Relaxed structures: InGa2As3

Films of InGa2As3 with (100) faces were cut to different thicknesses. Each has the bulk's composition, and bare surfaces. Indices refer to the conventional cell of the ordered crystal (C2). On the cubic axes of the simpler crystal in which Ga and In aren't told apart, (100) is of the type {110}. The in-plane lattice was held at the bulk's, and all atoms relaxed.

InGa2As3 (C2), relaxed in HSE06:
{"group": "C2", "cell": {"a": 12.988, "b": 5.82, "c": 8.246, "beta": 108.23}, "sites": [["As", "2a", 0, 0.1148, 0], ["As", "2b", 0, 0.0777, 0.5], ["As", "4c", 0.1577, 0.5869, 0.8175], ["As", "4c", 0.1683, 0.5679, 0.3451], ["Ga", "4c", 0.0018, 0.3337, 0.2586], ["Ga", "4c", 0.1645, 0.8307, 0.578], ["In", "4c", 0.1663, 0.8346, 0.0871]]}

InGa2As3 (C2), relaxed in PBEsol:
{"group": "C2", "cell": {"a": 12.934, "b": 5.794, "c": 8.216, "beta": 108.23}, "sites": [["As", "2a", 0, 0.0772, 0], ["As", "2b", 0, 0.1162, 0.5], ["As", "4c", 0.1574, 0.5872, 0.3171], ["As", "4c", 0.1683, 0.5673, 0.8455], ["Ga", "4c", 0.0018, 0.3334, 0.7591], ["Ga", "4c", 0.1645, 0.8307, 0.0777], ["In", "4c", 0.1662, 0.8345, 0.5873]]}

InGa2As3 (C2), relaxed in r2SCAN:
{"group": "C2", "cell": {"a": 12.96, "b": 5.81, "c": 8.232, "beta": 108.2}, "sites": [["As", "2a", 0, 0.1164, 0], ["As", "2b", 0, 0.0773, 0.5], ["As", "4c", 0.1572, 0.5871, 0.8168], ["As", "4c", 0.1684, 0.5672, 0.3456], ["Ga", "4c", 0.0019, 0.3337, 0.2591], ["Ga", "4c", 0.1644, 0.8304, 0.5777], ["In", "4c", 0.1663, 0.8347, 0.0872]]}

InGa2As3 (C2), relaxed in r2SCAN+D3(BJ)-ATM:
{"group": "C2", "cell": {"a": 12.909, "b": 5.788, "c": 8.201, "beta": 108.19}, "sites": [["As", "2a", 0, 0.1166, 0], ["As", "2b", 0, 0.0773, 0.5], ["As", "4c", 0.1572, 0.5873, 0.8167], ["As", "4c", 0.1684, 0.567, 0.3457], ["Ga", "4c", 0.0019, 0.3336, 0.2591], ["Ga", "4c", 0.1644, 0.8306, 0.5776], ["In", "4c", 0.1663, 0.8346, 0.0873]]}

The (100) surface of InGa2As3 (C2), 6.1 Å film, relaxed in HSE06:
12
Lattice="5.8202 0.0019 0 -0.0027 8.244 0 0 0 17.1339" pbc="T T F"
As 0.418 0.142 6.318
As 0.417 4.032 6.318
In 1.755 6.209 6.84
Ga 1.721 2.087 6.939
Ga 5.117 0.078 8.567
As 3.577 2.088 8.567
Ga 5.116 4.099 8.567
As 3.755 6.21 8.567
Ga 1.721 2.087 10.194
In 1.755 6.209 10.294
As 0.418 0.142 10.816
As 0.417 4.032 10.816

The (100) surface of InGa2As3 (C2), 6.1 Å film, relaxed in PBEsol:
12
Lattice="5.7943 0.0018 0 -0.0028 8.2166 0 0 0 17.1339" pbc="T T F"
As 0.406 0.146 6.316
As 0.404 4.013 6.316
In 1.737 6.188 6.861
Ga 1.71 2.08 6.958
Ga 5.115 0.08 8.567
As 3.573 2.081 8.567
Ga 5.114 4.083 8.567
As 3.754 6.189 8.567
Ga 1.71 2.08 10.175
In 1.737 6.189 10.273
As 0.406 0.147 10.817
As 0.404 4.013 10.817

The (100) surface of InGa2As3 (C2), 6.1 Å film, relaxed in r2SCAN:
12
Lattice="5.81 0.0019 0 -0.0027 8.231 0 0 0 17.1339" pbc="T T F"
As 0.416 0.147 6.322
As 0.414 4.02 6.322
In 1.752 6.199 6.84
Ga 1.716 2.084 6.941
Ga 5.11 0.08 8.567
As 3.568 2.085 8.567
Ga 5.109 4.09 8.567
As 3.757 6.2 8.567
Ga 1.716 2.084 10.192
In 1.752 6.199 10.293
As 0.416 0.147 10.811
As 0.414 4.02 10.811

The (100) surface of InGa2As3 (C2), 12.3 Å film, relaxed in HSE06:
24
Lattice="5.8202 0.0019 0 -0.0027 8.244 0 0 0 23.2738" pbc="T T F"
As 0.372 0.152 6.312
As 0.365 4.019 6.278
In 1.632 6.202 6.931
Ga 1.621 2.092 7.033
Ga 4.969 4.084 8.436
Ga 4.964 0.092 8.457
As 3.676 6.212 8.537
As 3.471 2.084 8.62
As 0.582 4.066 10.472
As 0.48 0.122 10.564
In 2.047 6.247 10.629
Ga 2.013 2.065 10.652
Ga 4.923 0.076 12.621
In 4.957 4.137 12.645
As 3.39 2.018 12.709
As 3.491 6.317 12.801
As 0.562 0.056 14.654
As 0.767 4.172 14.736
Ga 2.053 2.048 14.816
Ga 2.058 6.301 14.837
Ga 4.532 0.048 16.24
In 4.542 4.182 16.342
As 3.281 1.987 16.961
As 3.274 6.364 16.995

The (100) surface of InGa2As3 (C2), 12.3 Å film, relaxed in PBEsol:
24
Lattice="5.7943 0.0018 0 -0.0028 8.2166 0 0 0 23.2738" pbc="T T F"
As 0.364 0.155 6.326
As 0.354 4.002 6.291
In 1.611 6.181 6.978
Ga 1.605 2.087 7.067
Ga 4.952 4.064 8.448
Ga 4.947 0.098 8.468
As 3.458 2.077 8.638
As 3.676 6.191 8.552
As 0.582 4.049 10.473
As 0.479 0.125 10.564
In 2.039 6.227 10.63
Ga 2.006 2.057 10.661
Ga 4.904 0.076 12.613
In 4.937 4.122 12.643
As 3.375 2.007 12.709
As 3.478 6.3 12.8
As 0.561 0.055 14.635
As 0.779 4.158 14.721
Ga 2.05 2.036 14.806
Ga 2.054 6.286 14.825
Ga 4.503 0.046 16.206
In 4.509 4.169 16.295
As 3.261 1.977 16.948
As 3.251 6.347 16.982

The (100) surface of InGa2As3 (C2), 12.3 Å film, relaxed in r2SCAN:
24
Lattice="5.81 0.0019 0 -0.0027 8.231 0 0 0 23.2738" pbc="T T F"
As 0.368 0.155 6.326
As 0.361 4.006 6.288
In 1.629 6.191 6.938
Ga 1.617 2.088 7.038
Ga 4.961 4.072 8.443
Ga 4.955 0.094 8.467
As 3.68 6.201 8.539
As 3.462 2.078 8.621
As 0.583 4.055 10.472
As 0.477 0.125 10.569
In 2.045 6.238 10.628
Ga 2.009 2.059 10.651
Ga 4.914 0.078 12.622
In 4.95 4.13 12.645
As 3.381 2.011 12.705
As 3.487 6.312 12.801
As 0.557 0.058 14.652
As 0.776 4.167 14.734
Ga 2.05 2.043 14.807
Ga 2.055 6.296 14.83
Ga 4.522 0.049 16.236
In 4.534 4.177 16.335
As 3.273 1.981 16.948
As 3.265 6.361 16.985

The (100) surface of InGa2As3 (C2), 18.4 Å film, relaxed in HSE06:
36
Lattice="5.8202 0.0019 0 -0.0027 8.244 0 0 0 29.4136" pbc="T T F"
As 0.336 0.147 6.311
As 0.336 4.017 6.26
In 1.604 6.199 6.913
Ga 1.592 2.089 7.011
Ga 4.945 4.082 8.422
Ga 4.936 0.087 8.463
As 3.649 6.208 8.517
As 3.445 2.082 8.592
As 0.545 4.064 10.465
As 0.448 0.119 10.576
Ga 1.977 2.063 10.61
In 2.014 6.244 10.601
In 4.92 4.132 12.648
Ga 4.903 0.079 12.656
As 3.369 2.012 12.652
As 3.481 6.32 12.761
As 0.506 0.052 14.707
Ga 1.997 2.047 14.695
As 0.725 4.174 14.707
Ga 1.995 6.302 14.718
As 3.483 2.029 16.652
Ga 4.903 0.027 16.757
In 4.92 4.218 16.765
As 3.367 6.337 16.761
In 2.015 2.104 18.812
Ga 1.976 6.286 18.803
As 0.445 8.228 18.837
As 0.545 4.283 18.948
As 3.444 6.267 20.821
As 3.65 2.141 20.896
Ga 4.936 0.019 20.95
Ga 4.945 4.268 20.991
Ga 1.591 6.259 22.402
In 1.606 2.149 22.501
As 0.334 8.2 23.102
As 0.336 4.33 23.154

The (100) surface of InGa2As3 (C2), 18.4 Å film, relaxed in PBEsol:
36
Lattice="5.7943 0.0018 0 -0.0028 8.2166 0 0 0 29.4136" pbc="T T F"
As 0.327 0.151 6.34
As 0.325 4 6.284
In 1.583 6.178 6.971
Ga 1.577 2.085 7.057
Ga 4.93 4.063 8.447
Ga 4.92 0.093 8.489
As 3.648 6.187 8.543
As 3.433 2.076 8.621
As 0.545 4.048 10.48
As 0.446 0.122 10.593
Ga 1.969 2.056 10.628
In 2.007 6.224 10.614
Ga 4.883 0.081 12.663
As 3.351 2.002 12.663
In 4.898 4.116 12.658
As 3.469 6.302 12.772
As 0.5 0.051 14.707
Ga 1.986 2.035 14.698
As 0.731 4.16 14.707
Ga 1.984 6.285 14.716
As 3.471 2.019 16.641
Ga 4.883 0.024 16.75
In 4.898 4.207 16.755
As 3.35 6.319 16.75
In 2.008 2.096 18.799
Ga 1.968 6.265 18.785
As 0.443 8.198 18.82
As 0.545 4.271 18.933
As 3.431 6.246 20.792
Ga 4.92 0.013 20.924
As 3.649 2.135 20.87
Ga 4.93 4.259 20.966
In 1.584 2.143 22.442
Ga 1.576 6.235 22.356
As 0.325 4.319 23.129
As 0.324 8.168 23.073

The (100) surface of InGa2As3 (C2), 18.4 Å film, relaxed in r2SCAN:
36
Lattice="5.81 0.0019 0 -0.0027 8.231 0 0 0 29.4136" pbc="T T F"
As 0.332 0.151 6.331
As 0.332 4.005 6.275
In 1.6 6.188 6.927
Ga 1.587 2.085 7.022
Ga 4.938 4.071 8.435
Ga 4.927 0.089 8.477
As 3.651 6.196 8.527
As 3.435 2.077 8.599
As 0.546 4.053 10.47
As 0.444 0.121 10.586
Ga 1.972 2.057 10.615
In 2.012 6.234 10.608
Ga 4.894 0.08 12.661
As 3.359 2.005 12.654
In 4.913 4.123 12.653
As 3.478 6.314 12.771
As 0.504 0.051 14.707
Ga 1.994 2.04 14.694
As 0.735 4.167 14.707
Ga 1.993 6.295 14.719
As 3.479 2.022 16.642
Ga 4.894 0.025 16.752
In 4.913 4.214 16.76
As 3.358 6.331 16.759
In 2.013 2.101 18.805
Ga 1.971 6.278 18.798
As 0.441 8.213 18.827
As 0.546 4.281 18.943
As 3.434 6.259 20.814
Ga 4.927 0.017 20.936
As 3.653 2.139 20.886
Ga 4.938 4.266 20.978
Ga 1.586 6.249 22.391
In 1.602 2.147 22.486
As 0.332 4.329 23.138
As 0.33 8.183 23.082

The (100) surface of InGa2As3 (C2), 18.4 Å film, relaxed in r2SCAN+D3(BJ)-ATM:
36
Lattice="5.788 0.0019 0 -0.0027 8.2014 0 0 0 29.4136" pbc="T T F"
As 0.325 3.99 6.295
As 0.326 0.149 6.351
Ga 1.581 2.077 7.043
In 1.595 6.164 6.952
Ga 4.91 0.089 8.498
Ga 4.92 4.054 8.456
As 3.422 2.069 8.621
As 3.639 6.173 8.552
As 0.544 4.037 10.485
As 0.443 0.121 10.6
Ga 1.966 2.049 10.631
In 2.004 6.211 10.626
Ga 4.877 0.081 12.668
As 3.346 1.996 12.662
In 4.894 4.107 12.662
As 3.466 6.292 12.779
As 0.502 0.051 14.707
Ga 1.986 2.032 14.694
As 0.734 4.152 14.707
Ga 1.985 6.273 14.719
As 3.468 2.014 16.634
Ga 4.877 0.025 16.745
In 4.894 4.2 16.751
As 3.345 6.31 16.751
In 2.005 2.094 18.787
Ga 1.965 6.256 18.782
As 0.44 8.183 18.813
As 0.544 4.267 18.928
As 3.42 6.237 20.792
Ga 4.91 0.017 20.915
As 3.64 2.133 20.861
Ga 4.92 4.253 20.957
Ga 1.58 6.227 22.37
In 1.597 2.14 22.461
As 0.325 4.314 23.118
As 0.324 8.155 23.062
